Relaxed structures: RuNi2Pt2Pd

The Pt and Ni atoms of RuNi2Pt2Pd were arranged in different patterns on the sites that they share. All patterns used one cell of 12 atoms with 8 of these sites, and the atoms and the lattice relaxed.

RuNi2Pt2Pd (I4mm), spin-polarized, relaxed in r2SCAN (doubtful):
{"group": "I4mm", "cell": {"a": 3.776, "c": 22.647}, "sites": [["Ni", "2a", 0, 0, 0.5773], ["Ni", "2a", 0, 0, 0.9139], ["Ni", "4b", 0, 0.5, 0.3372], ["Pd", "2a", 0, 0, 0.2581], ["Pd", "2a", 0, 0, 0.7588], ["Pt", "2a", 0, 0, 0.0785], ["Pt", "2a", 0, 0, 0.4134], ["Pt", "4b", 0, 0.5, 0.1657], ["Ru", "4b", 0, 0.5, 0.4972]]}

RuNi2Pt2Pd (P4/mmm), spin-polarized, relaxed in r2SCAN (doubtful):
{"group": "P4/mmm", "cell": {"a": 2.715, "c": 10.953}, "sites": [["Ni", "2g", 0, 0, 0.3387], ["Pd", "1d", 0.5, 0.5, 0.5], ["Pt", "2h", 0.5, 0.5, 0.1761], ["Ru", "1a", 0, 0, 0]]}

RuNi2Pt2Pd (P4mm), spin-polarized, relaxed in PBEsol:
{"group": "P4mm", "cell": {"a": 2.684, "c": 10.959}, "sites": [["Ni", "1a", 0, 0, 0.6689], ["Ni", "1b", 0.5, 0.5, 0.1597], ["Pd", "1b", 0.5, 0.5, 0.508], ["Pt", "1a", 0, 0, 0.3219], ["Pt", "1b", 0.5, 0.5, 0.8325], ["Ru", "1a", 0, 0, 0.009]]}

RuNi2Pt2Pd (P4mm), spin-polarized, relaxed in r2SCAN (doubtful):
{"group": "P4mm", "cell": {"a": 2.702, "c": 11.012}, "sites": [["Ni", "1a", 0, 0, 0.6683], ["Ni", "1b", 0.5, 0.5, 0.1595], ["Pd", "1b", 0.5, 0.5, 0.5091], ["Pt", "1a", 0, 0, 0.3205], ["Pt", "1b", 0.5, 0.5, 0.8321], ["Ru", "1a", 0, 0, 0.0106]]}
